Relaxed structures: Ta3TiC4

Films of Ta3TiC4 with (11-20) faces were cut to different thicknesses. Each has the bulk's composition, and bare surfaces. Indices refer to the conventional cell of the ordered crystal (R-3m). On the cubic axes of the simpler crystal in which Ti and Ta aren't told apart, (11-20) is of the type {110}. The in-plane lattice was held at the bulk's, and all atoms relaxed.

Ta3TiC4 (R-3m), relaxed in r2SCAN:
{"group": "R-3m", "cell": {"a": 3.136, "c": 30.668}, "sites": [["C", "6c", 0, 0, 0.1259], ["C", "6c", 0, 0, 0.3755], ["Ta", "3a", 0, 0, 0], ["Ta", "6c", 0, 0, 0.2488], ["Ti", "3b", 0, 0, 0.5]]}

Ta3TiC4 (R-3m), relaxed in PBEsol:
{"group": "R-3m", "cell": {"a": 3.119, "c": 30.481}, "sites": [["C", "6c", 0, 0, 0.1262], ["C", "6c", 0, 0, 0.3756], ["Ta", "3a", 0, 0, 0], ["Ta", "6c", 0, 0, 0.2487], ["Ti", "3b", 0, 0, 0.5]]}

The (11-20) surface of Ta3TiC4 (R-3m), 4.7 Å film, relaxed in r2SCAN:
24
Lattice="10.3816 0.001 0 -0.948 5.3488 0 0 0 16.119" pbc="T T F"
C 8.955 0.67 6.454
C 6.132 2.039 6.505
C 3.301 3.31 6.505
C 0.479 4.68 6.454
Ta -0.474 2.674 6.646
Ti 5.191 0 6.677
Ta 2.361 1.364 6.653
Ta 7.073 3.986 6.653
Ta 0 0 8.059
C 3.778 0.681 8.059
Ta 7.5 1.341 8.059
C 0.925 2.016 8.059
Ti 4.717 2.675 8.059
C 8.509 3.334 8.059
Ta 1.934 4.008 8.059
C 5.656 4.668 8.059
Ti 5.191 0 9.442
Ta 2.361 1.364 9.466
Ta -0.474 2.674 9.473
Ta 7.073 3.986 9.466
C 6.132 2.039 9.614
C 3.301 3.31 9.614
C 8.955 0.67 9.665
C 0.479 4.68 9.665

The (11-20) surface of Ta3TiC4 (R-3m), 4.7 Å film, relaxed in PBEsol:
24
Lattice="10.3188 0 0 -0.9427 5.3193 0 0 0 16.119" pbc="T T F"
C 8.899 0.665 6.459
C 6.086 2.022 6.513
C 3.29 3.297 6.513
C 0.477 4.655 6.459
Ta -0.471 2.66 6.647
Ti 5.159 0 6.679
Ta 2.349 1.357 6.651
Ta 7.027 3.962 6.651
Ta 0 0 8.059
C 3.759 0.682 8.059
Ta 7.456 1.327 8.059
C 0.928 2.003 8.059
Ti 4.688 2.66 8.059
C 8.448 3.316 8.059
Ta 1.92 3.992 8.059
C 5.617 4.637 8.059
Ti 5.159 0 9.44
Ta 2.349 1.357 9.468
Ta -0.471 2.66 9.472
Ta 7.027 3.962 9.468
C 6.086 2.022 9.606
C 3.29 3.297 9.606
C 8.899 0.665 9.66
C 0.477 4.655 9.66

The (11-20) surface of Ta3TiC4 (R-3m), 6.2 Å film, relaxed in r2SCAN:
32
Lattice="10.3816 0.001 0 -0.948 5.3488 0 0 0 17.6785" pbc="T T F"
C 8.964 0.673 6.468
C 6.135 2.048 6.522
C 3.299 3.302 6.522
C 0.47 4.677 6.468
Ti 5.191 0 6.683
Ta 2.382 1.368 6.672
Ta -0.474 2.674 6.659
Ta 7.052 3.982 6.672
Ta 7.518 1.333 7.949
Ta 1.916 4.016 7.949
Ta 0 0 7.955
C 3.792 0.681 8.008
C 0.95 2.011 8.026
Ti 4.717 2.675 7.989
C 8.483 3.339 8.026
C 5.642 4.669 8.008
Ti 5.191 0 9.689
C 8.957 0.665 9.652
Ta 2.39 1.342 9.73
C 6.116 1.994 9.671
Ta -0.474 2.674 9.724
C 3.318 3.356 9.671
Ta 7.044 4.008 9.73
C 0.476 4.685 9.652
Ta 0 0 11.02
Ta 7.526 1.307 11.007
Ti 4.717 2.675 10.996
Ta 1.908 4.043 11.007
C 3.773 0.628 11.157
C 0.944 2.002 11.21
C 8.49 3.348 11.21
C 5.661 4.722 11.157

The (11-20) surface of Ta3TiC4 (R-3m), 6.2 Å film, relaxed in PBEsol:
32
Lattice="10.3188 0 0 -0.9427 5.3193 0 0 0 17.6785" pbc="T T F"
C 8.909 0.668 6.47
C 6.09 2.032 6.526
C 3.286 3.288 6.526
C 0.467 4.651 6.47
Ti 5.159 0 6.691
Ta 2.371 1.36 6.679
Ta -0.471 2.66 6.665
Ta 7.005 3.959 6.679
Ta 0 0 7.975
C 3.776 0.68 8.027
Ta 7.47 1.323 7.968
C 0.947 2 8.04
Ti 4.688 2.66 8.011
C 8.429 3.319 8.04
Ta 1.906 3.997 7.968
C 5.6 4.639 8.027
C 8.901 0.66 9.638
C 0.476 4.66 9.638
Ti 5.159 0 9.668
Ta 2.377 1.337 9.71
C 6.072 1.98 9.652
Ta -0.471 2.66 9.704
C 3.304 3.34 9.652
Ta 6.999 3.982 9.71
Ta 0 0 11.014
Ta 7.476 1.3 11
Ti 4.688 2.66 10.987
Ta 1.9 4.02 11
C 3.758 0.628 11.152
C 0.939 1.992 11.208
C 8.438 3.328 11.208
C 5.618 4.691 11.152

The (11-20) surface of Ta3TiC4 (R-3m), 7.8 Å film, relaxed in r2SCAN:
40
Lattice="10.3816 0.001 0 -0.948 5.3488 0 0 0 19.238" pbc="T T F"
C 8.95 0.672 6.462
C 6.124 2.046 6.53
C 3.31 3.304 6.53
C 0.483 4.677 6.462
Ti 5.191 0 6.689
Ta 2.385 1.352 6.668
Ta -0.474 2.674 6.653
Ta 7.049 3.998 6.668
Ta 0 0 7.935
C 3.789 0.674 8.03
Ta 7.492 1.349 7.971
C 0.944 2.007 8.022
Ti 4.717 2.675 8.026
C 8.49 3.343 8.022
Ta 1.942 4.001 7.971
C 5.644 4.676 8.03
Ti 5.191 0 9.619
C 8.96 0.667 9.619
Ta 2.356 1.336 9.619
C 6.115 1.993 9.619
Ta -0.474 2.674 9.619
C 3.318 3.357 9.619
Ta 7.077 4.014 9.619
C 0.474 4.683 9.619
C 3.789 0.674 11.208
C 0.944 2.007 11.216
Ti 4.717 2.675 11.212
C 8.49 3.343 11.216
C 5.644 4.676 11.208
Ta 0 0 11.303
Ta 7.492 1.349 11.267
Ta 1.942 4.001 11.267
Ti 5.191 0 12.549
Ta 2.385 1.352 12.57
Ta -0.474 2.674 12.585
Ta 7.049 3.998 12.57
C 6.124 2.046 12.708
C 3.31 3.304 12.708
C 8.95 0.672 12.776
C 0.483 4.677 12.776

The (11-20) surface of Ta3TiC4 (R-3m), 7.8 Å film, relaxed in PBEsol:
40
Lattice="10.3188 0 0 -0.9427 5.3193 0 0 0 19.238" pbc="T T F"
C 8.896 0.668 6.469
C 6.079 2.029 6.541
C 3.297 3.29 6.541
C 0.48 4.652 6.469
Ti 5.159 0 6.705
Ta 2.375 1.343 6.681
Ta -0.471 2.66 6.666
Ta 7.001 3.976 6.681
Ta 0 0 7.958
C 3.774 0.673 8.047
Ta 7.447 1.336 7.99
C 0.941 1.997 8.035
Ti 4.688 2.66 8.041
C 8.435 3.322 8.035
Ta 1.929 3.983 7.99
C 5.602 4.646 8.047
Ti 5.159 0 9.619
C 8.904 0.661 9.619
Ta 2.347 1.334 9.619
C 6.071 1.979 9.619
Ta -0.471 2.66 9.619
C 3.305 3.34 9.619
Ta 7.029 3.985 9.619
C 0.472 4.658 9.619
C 3.774 0.673 11.191
Ta 7.447 1.336 11.248
C 0.941 1.997 11.203
Ti 4.688 2.66 11.197
C 8.435 3.322 11.203
Ta 1.929 3.983 11.248
C 5.602 4.646 11.191
Ta 0 0 11.28
Ti 5.159 0 12.533
Ta 2.375 1.343 12.557
Ta -0.471 2.66 12.572
Ta 7.001 3.976 12.557
C 6.079 2.029 12.697
C 3.297 3.29 12.697
C 8.896 0.668 12.769
C 0.48 4.652 12.769
